AlRhCo2 (R-3m)

This crystal was built from IrRhCo2 (R-3m; itself made from Co by substitution) by replacing Ir by Al.

PBEsol: plane-wave DFT (VASP), gave the structure
MACE-MPA-0: machine-learned potential, relaxed for itself

Computing times, on virtual CPUs of a shared server
Method | k-points | One run
PBEsol (VASP) | 17×17×17 | 7.7 min on 2 CPUs
MACE-MPA-0 | n/a | under 1 s on 1 CPU
One run is the wall time to compute the 4-atom cell from scratch, at fixed geometry with those k-points, plus any analysis of its bands, orbitals and charges, which differs between methods.

The density of states is a broadened average over interpolated bands, and can be 20% or more from the value at the Fermi level itself. The Fermi velocity is from interpolated bands, which at times puts it 10 to 20% too low. Bulk AlRhCo2 was computed with parallel spins. At its relaxed geometry under PBEsol, the lower of two antiparallel starts ends within 15 meV per magnetic atom, so the true order is left open.

data_AlRhCo2
_symmetry_space_group_name_H-M 'R-3m'
_symmetry_Int_Tables_number 166
_cell_length_a 2.618
_cell_length_b 2.618
_cell_length_c 24.108
_cell_angle_alpha 90
_cell_angle_beta 90
_cell_angle_gamma 120
loop_
_atom_site_label
_atom_site_fract_x
_atom_site_fract_y
_atom_site_fract_z
Co1 0 0 0.2477
Rh1 0 0 0
Al1 0 0 0.5

Formation energy (eV/atom): PBEsol gives −0.070, MACE-MPA-0 gives −0.075
Spin moment per atom (μB): PBEsol gives 0.56
Volume per atom (Å³): PBEsol gives 11.92, MACE-MPA-0 gives 12.52
Bulk modulus (GPa): MACE-MPA-0 gives 177
Density of states at E_F (states/eV per atom): PBEsol gives 1.31
Mean Fermi velocity (10⁵ m/s): PBEsol gives 2.3

It has no band gap in PBEsol, and the states at the Fermi level are mainly Co d and Rh d. In Quantum ESPRESSO, PBEsol gives a spin moment per atom of 0.67 μB.

At 0 K, MACE-MPA-0 finds a vibration that is very soft or unstable.